Relaxed structures: Cu2O

The amount of F in Cu2O was varied, by putting it in place of one O atom in cells of 24 and 12 atoms. In each cell the atoms and the lattice relaxed.

F substituting for O in Cu2O (Pn-3m), 12.5% F, spin-polarized, relaxed in PBE (VASP):
{"group": "I-43m", "cell": {"a": 8.707}, "sites": [["Cu", "8c", 0.1355, 0.1355, 0.1355], ["Cu", "24g", 0.1148, 0.1148, 0.6392], ["F", "2a", 0, 0, 0], ["O", "6b", 0, 0, 0.5], ["O", "8c", 0.2387, 0.2387, 0.7613]]}

F substituting for O in Cu2O (Pn-3m), 25% F, relaxed in PBE (VASP):
12
Lattice="4.4713 3.1213 -2.4099 -4.9908 -3.5174 -3.5407 0.503 5.9273 0.3961" pbc="T T T"
Cu 0.844 2.633 -4.204
Cu 0.898 5.533 -4.229
O -2.504 -0.213 -3.293
Cu -1.308 1.228 -3.043
Cu -1.135 4.033 -2.804
F 1.717 5.052 -2.59
O -0.014 2.527 -2.512
Cu 3.904 5.131 -2.053
Cu 3.987 7.588 -1.915
Cu 1.24 2.955 -1.166
Cu 2.152 6.37 -0.814
O -0.065 0.208 -0.266
